Relaxed structures: Y4Se3S

In Y4Se3S, one Y atom in 16 (next to 6 Se) was replaced by Ti, La or Bi. All runs used one cell of 32 atoms, in which the atoms and the lattice relaxed.

Ti substituting for Y (next to 6 Se) in Y4Se3S (Pm-3m), 1 in 16, relaxed in r2SCAN (VASP):
{"group": "R3m", "cell": {"a": 16.103, "c": 9.804}, "sites": [["S", "3a", 0, 0, 0.5013], ["S", "9b", 0.167, 0.334, 0.8313], ["Se", "9b", 0.085, 0.1701, 0.1595], ["Se", "9b", 0.1565, 0.0782, 0.8409], ["Se", "18c", 0.0865, 0.4171, 0.1634], ["Ti", "3a", 0, 0, 0.0526], ["Y", "9b", 0.0004, 0.5002, 0.0032], ["Y", "9b", 0.0842, 0.1684, 0.6644], ["Y", "9b", 0.1604, 0.0802, 0.3219], ["Y", "18c", 0.0829, 0.4151, 0.6635]]}

Ti substituting for Y (next to 6 Se) in Y4Se3S (Pm-3m), 1 in 16, relaxed in PBEsol (VASP):
{"group": "R3m", "cell": {"a": 15.89, "c": 9.692}, "sites": [["S", "3a", 0, 0, 0.4982], ["S", "9b", 0.1668, 0.3335, 0.8312], ["Se", "9b", 0.0835, 0.167, 0.1606], ["Se", "9b", 0.1548, 0.0774, 0.8412], ["Se", "18c", 0.0852, 0.4162, 0.1643], ["Ti", "3a", 0, 0, 0.0382], ["Y", "9b", 0.0004, 0.5002, 0.0029], ["Y", "9b", 0.084, 0.168, 0.6631], ["Y", "9b", 0.1635, 0.0817, 0.3257], ["Y", "18c", 0.0836, 0.4161, 0.6639]]}

La substituting for Y (next to 6 Se) in Y4Se3S (Pm-3m), 1 in 16, relaxed in r2SCAN (VASP):
{"group": "Im-3m", "cell": {"a": 11.459}, "sites": [["La", "2a", 0, 0, 0], ["S", "8c", 0.25, 0.25, 0.25], ["Se", "12d", 0, 0.25, 0.5], ["Se", "12e", 0, 0, 0.2568], ["Y", "6b", 0, 0, 0.5], ["Y", "24h", 0, 0.249, 0.249]]}

La substituting for Y (next to 6 Se) in Y4Se3S (Pm-3m), 1 in 16, relaxed in PBEsol (VASP):
{"group": "Im-3m", "cell": {"a": 11.322}, "sites": [["La", "2a", 0, 0, 0], ["S", "8c", 0.25, 0.25, 0.25], ["Se", "12d", 0, 0.25, 0.5], ["Se", "12e", 0, 0, 0.2563], ["Y", "6b", 0, 0, 0.5], ["Y", "24h", 0, 0.2495, 0.2495]]}

Bi substituting for Y (next to 6 Se) in Y4Se3S (Pm-3m), 1 in 16, relaxed in r2SCAN (VASP):
{"group": "Fmm2", "cell": {"a": 11.418, "b": 16.376, "c": 16.39}, "sites": [["Bi", "4a", 0, 0, 0.9355], ["S", "8b", 0.25, 0.25, 0.4996], ["S", "8d", 0.2482, 0, 0.2508], ["Se", "8b", 0.25, 0.25, 0.2594], ["Se", "8c", 0, 0.1152, 0.1187], ["Se", "8c", 0, 0.1189, 0.6316], ["Se", "8c", 0, 0.1232, 0.3766], ["Se", "8c", 0, 0.1611, 0.8726], ["Se", "8d", 0.2399, 0, 0.5136], ["Y", "4a", 0, 0, 0.2487], ["Y", "4a", 0, 0, 0.5027], ["Y", "4a", 0, 0, 0.7541], ["Y", "8c", 0, 0.2423, 0.2355], ["Y", "8c", 0, 0.2442, 0.5146], ["Y", "16e", 0.2429, 0.1185, 0.8816], ["Y", "16e", 0.2499, 0.133, 0.1273]]}

Bi substituting for Y (next to 6 Se) in Y4Se3S (Pm-3m), 1 in 16, relaxed in PBEsol (VASP):
{"group": "Fmm2", "cell": {"a": 11.281, "b": 16.133, "c": 16.142}, "sites": [["Bi", "4a", 0, 0, 0.9414], ["S", "8b", 0.25, 0.25, 0.0012], ["S", "8d", 0.2493, 0, 0.2512], ["Se", "8b", 0.25, 0.25, 0.2587], ["Se", "8c", 0, 0.1143, 0.1154], ["Se", "8c", 0, 0.1204, 0.6326], ["Se", "8c", 0, 0.1235, 0.3767], ["Se", "8c", 0, 0.1581, 0.8701], ["Se", "8d", 0.2424, 0, 0.5132], ["Y", "4a", 0, 0, 0.2491], ["Y", "4a", 0, 0, 0.5025], ["Y", "4a", 0, 0, 0.7571], ["Y", "8c", 0, 0.239, 0.2369], ["Y", "8c", 0, 0.2436, 0.5113], ["Y", "16e", 0.2453, 0.1183, 0.8804], ["Y", "16e", 0.2498, 0.1299, 0.629]]}
